Relaxed structures: WMoSe4

A uniaxial stress strained WMoSe4 along [001]. Positive strain is tensile. Indices refer to the conventional cell of the ordered crystal (Pmmn). On the hexagonal axes of the simpler crystal in which Mo and W aren't told apart, [001] is of the type <10-10>. The atoms and the rest of the lattice relaxed, so that the only stress is the imposed one.

WMoSe4 (Pmmn), -1.5% uniaxial strain along [001], relaxed in PBE+D3(BJ):
{"group": "Pmmn", "origin": 2, "cell": {"a": 3.289, "b": 12.788, "c": 5.595}, "sites": [["Mo", "2b", 0.25, 0.75, 0.9172], ["Se", "4e", 0.25, 0.1181, 0.9187], ["Se", "4e", 0.25, 0.6182, 0.5822], ["W", "2a", 0.25, 0.25, 0.5845]]}

WMoSe4 (Pmmn), -3% uniaxial strain along [001], relaxed in PBE+D3(BJ):
{"group": "Pmmn", "origin": 2, "cell": {"a": 3.3, "b": 12.815, "c": 5.51}, "sites": [["Mo", "2b", 0.25, 0.75, 0.9164], ["Se", "4e", 0.25, 0.1179, 0.9208], ["Se", "4e", 0.25, 0.6179, 0.5803], ["W", "2a", 0.25, 0.25, 0.585]]}

WMoSe4 (Pmmn), -4.5% uniaxial strain along [001], relaxed in PBE+D3(BJ):
{"group": "Pmmn", "origin": 2, "cell": {"a": 3.314, "b": 12.839, "c": 5.425}, "sites": [["Mo", "2b", 0.25, 0.75, 0.9159], ["Se", "4e", 0.25, 0.1177, 0.923], ["Se", "4e", 0.25, 0.6177, 0.5783], ["W", "2a", 0.25, 0.25, 0.5853]]}

WMoSe4 (Pmmn), -4.5% uniaxial strain along [001], other dimensions held, relaxed in PBE+D3(BJ):
{"group": "Pmmn", "origin": 2, "cell": {"a": 3.279, "b": 12.758, "c": 5.425}, "sites": [["Mo", "2b", 0.25, 0.75, 0.9164], ["Se", "4e", 0.25, 0.1164, 0.9217], ["Se", "4e", 0.25, 0.6164, 0.5797], ["W", "2a", 0.25, 0.25, 0.5848]]}
